Relaxed structures: NbS2

The amount of Cl in NbS2 was varied, by putting it in place of one S atom (site 1 of 2) in cells of 36, 21 and 12 atoms. In each cell the atoms and the lattice relaxed.

Cl substituting for S (site 1 of 2) in NbS2 (R3m), 4.17% Cl, relaxed in PBE+D3(BJ) (GPAW):
36
Lattice="-6.5945 -1.9045 5.8935 1.6479 -6.6632 -5.8935 3.3031 -7.6188 5.8998" pbc="T T T"
S 1.645 -10.469 -1.583
S 0.002 -7.62 -1.563
Nb 0.008 -11.426 0.003
Nb 3.277 -11.412 -0.007
Nb -1.677 -8.551 -0.007
Nb 1.655 -8.573 0.003
Nb -3.262 -5.727 -0.013
Nb -0.06 -5.731 0.012
Nb -1.629 -2.868 -0.003
S 3.297 -13.34 1.526
S 1.657 -4.764 1.483
S -1.648 -10.466 1.556
S 1.649 -10.472 1.57
S -3.307 -7.611 1.56
S -0.004 -7.619 1.556
S -1.649 -4.759 1.574
S -0.001 -1.904 1.574
S -0.001 -15.231 4.307
S -1.638 -12.377 4.337
S 1.658 -12.376 4.31
S -3.302 -9.526 4.313
S 0.023 -9.533 4.32
S 3.302 -9.527 4.31
Cl -4.943 -6.666 4.281
S -1.646 -6.657 4.313
S 1.655 -6.672 4.337
S -3.292 -3.808 4.33
Nb -1.65 -10.436 5.886
Nb -3.23 -7.655 5.903
Nb -0.031 -7.633 5.886
Nb -4.959 -4.699 5.906
Nb -6.563 -1.928 5.881
S -1.638 -12.369 7.419
S -3.297 -9.52 7.465
S 0.018 -9.53 7.451
S -1.648 -6.664 7.465

Cl substituting for S (site 1 of 2) in NbS2 (R3m), 7.14% Cl, relaxed in PBE+D3(BJ) (GPAW):
{"group": "R3", "cell": {"a": 8.722, "c": 17.737}, "sites": [["Cl", "3a", 0, 0, 0.7109], ["Nb", "3a", 0, 0, 0.2861], ["Nb", "9b", 0.0479, 0.2389, 0.9526], ["Nb", "9b", 0.138, 0.7154, 0.2855], ["S", "3a", 0, 0, 0.5349], ["S", "9b", 0.0477, 0.2379, 0.3748], ["S", "9b", 0.0487, 0.2382, 0.1978], ["S", "9b", 0.1423, 0.7144, 0.5312], ["S", "9b", 0.1435, 0.7144, 0.7078]]}

Cl substituting for S (site 1 of 2) in NbS2 (R3m), 12.5% Cl, relaxed in PBE+D3(BJ) (GPAW):
{"group": "R3m", "cell": {"a": 6.588, "c": 17.806}, "sites": [["Cl", "3a", 0, 0, 0.5765], ["Nb", "3a", 0, 0, 0.0005], ["Nb", "9b", 0.0146, 0.5073, 0.0001], ["S", "3a", 0, 0, 0.7493], ["S", "9b", 0.0007, 0.5004, 0.7553], ["S", "9b", 0.0022, 0.5011, 0.5775]]}
